Relaxed structures: Hf3ZrS6Se2

Biaxial strain was applied to Hf3ZrS6Se2 in the (001) plane. Positive strain is tensile. Indices refer to the conventional cell of the ordered crystal (Pm). The atoms and the rest of the lattice relaxed, so that the only stress is the imposed one.

Hf3ZrS6Se2 (Pm), +1.5% biaxial strain in the (001) plane, relaxed in PBE+D3(BJ) (GPAW):
{"group": "Pm", "cell": {"a": 6.393, "b": 3.696, "c": 11.616, "beta": 90.5}, "sites": [["Hf", "1a", 0.9987, 0, 0.0064], ["Hf", "1b", 0.4941, 0.5, 0.006], ["Hf", "1b", 0.5062, 0.5, 0.4946], ["S", "1a", 0.3287, 0, 0.8835], ["S", "1a", 0.3362, 0, 0.3731], ["S", "1a", 0.6663, 0, 0.1266], ["S", "1a", 0.6698, 0, 0.6172], ["S", "1b", 0.1635, 0.5, 0.1275], ["S", "1b", 0.8337, 0.5, 0.3717], ["Se", "1b", 0.1742, 0.5, 0.6335], ["Se", "1b", 0.8268, 0.5, 0.8671], ["Zr", "1a", 0.0016, 0, 0.4928]]}

Hf3ZrS6Se2 (Pm), +3% biaxial strain in the (001) plane, relaxed in PBE+D3(BJ) (GPAW):
{"group": "Pm", "cell": {"a": 6.487, "b": 3.751, "c": 11.537, "beta": 90.51}, "sites": [["Hf", "1a", 0.999, 0, 0.0065], ["Hf", "1b", 0.4941, 0.5, 0.006], ["Hf", "1b", 0.5062, 0.5, 0.4946], ["S", "1a", 0.3289, 0, 0.8849], ["S", "1a", 0.3362, 0, 0.3746], ["S", "1a", 0.6664, 0, 0.1251], ["S", "1a", 0.6697, 0, 0.6158], ["S", "1b", 0.1635, 0.5, 0.1262], ["S", "1b", 0.8337, 0.5, 0.3731], ["Se", "1b", 0.1741, 0.5, 0.6323], ["Se", "1b", 0.8269, 0.5, 0.8683], ["Zr", "1a", 0.0014, 0, 0.4926]]}

Hf3ZrS6Se2 (Pm), +4.5% biaxial strain in the (001) plane, relaxed in PBE+D3(BJ) (GPAW):
{"group": "Pm", "cell": {"a": 6.582, "b": 3.805, "c": 11.449, "beta": 90.52}, "sites": [["Hf", "1a", 0.9993, 0, 0.0065], ["Hf", "1b", 0.494, 0.5, 0.0062], ["Hf", "1b", 0.5063, 0.5, 0.4946], ["S", "1a", 0.329, 0, 0.8864], ["S", "1a", 0.336, 0, 0.3761], ["S", "1a", 0.6667, 0, 0.1236], ["S", "1a", 0.6696, 0, 0.6145], ["S", "1b", 0.1634, 0.5, 0.1248], ["S", "1b", 0.8336, 0.5, 0.3744], ["Se", "1b", 0.174, 0.5, 0.631], ["Se", "1b", 0.8269, 0.5, 0.8694], ["Zr", "1a", 0.0012, 0, 0.4924]]}

Hf3ZrS6Se2 (Pm), +4.5% biaxial strain in the (001) plane, other dimensions held, relaxed in PBE+D3(BJ) (GPAW):
{"group": "Pm", "cell": {"a": 6.582, "b": 3.805, "c": 11.688, "beta": 90.51}, "sites": [["Hf", "1a", 0.9992, 0, 0.0064], ["Hf", "1b", 0.494, 0.5, 0.0061], ["Hf", "1b", 0.5063, 0.5, 0.4947], ["S", "1a", 0.329, 0, 0.8885], ["S", "1a", 0.336, 0, 0.3782], ["S", "1a", 0.6667, 0, 0.1216], ["S", "1a", 0.6696, 0, 0.6123], ["S", "1b", 0.1633, 0.5, 0.1226], ["S", "1b", 0.8338, 0.5, 0.3766], ["Se", "1b", 0.174, 0.5, 0.6288], ["Se", "1b", 0.827, 0.5, 0.8717], ["Zr", "1a", 0.0013, 0, 0.4925]]}
